Relaxed structures: CeLaZn4

Biaxial strain was applied to CeLaZn4 in the (001) plane. Positive strain is tensile. Indices refer to the conventional cell of the ordered crystal (Imm2). The atoms and the rest of the lattice relaxed, so that the only stress is the imposed one.

CeLaZn4 (Imm2), -1.5% biaxial strain in the (001) plane, spin-polarized, relaxed in PBEsol:
{"group": "Imm2", "cell": {"a": 4.481, "b": 7.217, "c": 7.544}, "sites": [["Ce", "2a", 0, 0, 0.5331], ["La", "2b", 0, 0.5, 0.461], ["Zn", "4d", 0, 0.1962, 0.1661], ["Zn", "4d", 0, 0.3099, 0.8369]]}

CeLaZn4 (Imm2), -0.75% biaxial strain in the (001) plane, spin-polarized, relaxed in PBEsol:
{"group": "Imm2", "cell": {"a": 4.515, "b": 7.272, "c": 7.457}, "sites": [["Ce", "2a", 0, 0, 0.5357], ["La", "2b", 0, 0.5, 0.4578], ["Zn", "4d", 0, 0.1931, 0.1657], ["Zn", "4d", 0, 0.3117, 0.8375]]}

CeLaZn4 (Imm2), +0.75% biaxial strain in the (001) plane, spin-polarized, relaxed in PBEsol:
{"group": "Imm2", "cell": {"a": 4.583, "b": 7.382, "c": 7.288}, "sites": [["Ce", "2a", 0, 0, 0.5411], ["La", "2b", 0, 0.5, 0.4515], ["Zn", "4d", 0, 0.1877, 0.1651], ["Zn", "4d", 0, 0.3153, 0.8386]]}

CeLaZn4 (Imm2), +1.5% biaxial strain in the (001) plane, spin-polarized, relaxed in PBEsol:
{"group": "Imm2", "cell": {"a": 4.618, "b": 7.437, "c": 7.205}, "sites": [["Ce", "2a", 0, 0, 0.5441], ["La", "2b", 0, 0.5, 0.4483], ["Zn", "4d", 0, 0.1852, 0.1647], ["Zn", "4d", 0, 0.3172, 0.8391]]}

CeLaZn4 (Imm2), +1.5% biaxial strain in the (001) plane, other dimensions held, spin-polarized, relaxed in PBEsol:
{"group": "Imm2", "cell": {"a": 4.618, "b": 7.437, "c": 7.372}, "sites": [["Ce", "2a", 0, 0, 0.5373], ["La", "2b", 0, 0.5, 0.4554], ["Zn", "4d", 0, 0.1898, 0.1654], ["Zn", "4d", 0, 0.3139, 0.8383]]}
